Relaxed structures: BaSrZrTaO6

The Sr and Ba atoms of BaSrZrTaO6 were arranged in different patterns on the sites that they share. All patterns used one cell of 20 atoms with 4 of these sites, and the atoms and the lattice relaxed.

BaSrZrTaO6 (I-4m2), relaxed in r2SCAN:
{"group": "I-4m2", "cell": {"a": 5.825, "c": 8.245}, "sites": [["Ba", "2c", 0, 0.5, 0.25], ["O", "4e", 0, 0, 0.2558], ["O", "8g", 0.2442, 0.2442, 0.5], ["Sr", "2d", 0, 0.5, 0.75], ["Ta", "2b", 0, 0, 0.5], ["Zr", "2a", 0, 0, 0]]}

BaSrZrTaO6 (I-4m2), relaxed in PBEsol:
{"group": "I-4m2", "cell": {"a": 5.797, "c": 8.205}, "sites": [["Ba", "2c", 0, 0.5, 0.25], ["O", "4e", 0, 0, 0.2554], ["O", "8g", 0.2446, 0.2446, 0.5], ["Sr", "2d", 0, 0.5, 0.75], ["Ta", "2b", 0, 0, 0.5], ["Zr", "2a", 0, 0, 0]]}

BaSrZrTaO6 (I-4m2), relaxed in r2SCAN+D3(BJ)-ATM:
{"group": "I-4m2", "cell": {"a": 5.814, "c": 8.229}, "sites": [["Ba", "2c", 0, 0.5, 0.25], ["O", "4e", 0, 0, 0.2557], ["O", "8g", 0.2443, 0.2443, 0.5], ["Sr", "2d", 0, 0.5, 0.75], ["Ta", "2b", 0, 0, 0.5], ["Zr", "2a", 0, 0, 0]]}

BaSrZrTaO6 (P42/mmc), relaxed in PBEsol:
{"group": "P4_2/mmc", "cell": {"a": 5.797, "c": 8.2}, "sites": [["Ba", "2e", 0, 0, 0.25], ["O", "4i", 0, 0.5, 0.2554], ["O", "8q", 0.2479, 0.2587, 0.5], ["Sr", "2f", 0.5, 0.5, 0.25], ["Ta", "2d", 0, 0.5, 0.5], ["Zr", "2c", 0, 0.5, 0]]}

BaSrZrTaO6 (P42/mmc), relaxed in r2SCAN+D3(BJ)-ATM:
{"group": "P4_2/mmc", "cell": {"a": 5.813, "c": 8.222}, "sites": [["Ba", "2e", 0, 0, 0.25], ["O", "4i", 0, 0.5, 0.2557], ["O", "8q", 0.2479, 0.2593, 0.5], ["Sr", "2f", 0.5, 0.5, 0.25], ["Ta", "2d", 0, 0.5, 0.5], ["Zr", "2c", 0, 0.5, 0]]}

BaSrZrTaO6 (P4/nmm), relaxed in PBEsol:
{"group": "P4/nmm", "origin": 2, "cell": {"a": 5.795, "c": 8.202}, "sites": [["Ba", "2b", 0.25, 0.75, 0.5], ["O", "2c", 0.25, 0.25, 0.5063], ["O", "2c", 0.25, 0.25, 0.9954], ["O", "8j", 0.0054, 0.0054, 0.7561], ["Sr", "2a", 0.25, 0.75, 0], ["Ta", "2c", 0.25, 0.25, 0.7533], ["Zr", "2c", 0.25, 0.25, 0.2476]]}

BaSrZrTaO6 (P4/nmm), relaxed in r2SCAN+D3(BJ)-ATM:
{"group": "P4/nmm", "origin": 2, "cell": {"a": 5.812, "c": 8.225}, "sites": [["Ba", "2b", 0.25, 0.75, 0.5], ["O", "2c", 0.25, 0.25, 0.5067], ["O", "2c", 0.25, 0.25, 0.9953], ["O", "8j", 0.0057, 0.0057, 0.7568], ["Sr", "2a", 0.25, 0.75, 0], ["Ta", "2c", 0.25, 0.25, 0.7538], ["Zr", "2c", 0.25, 0.25, 0.2473]]}
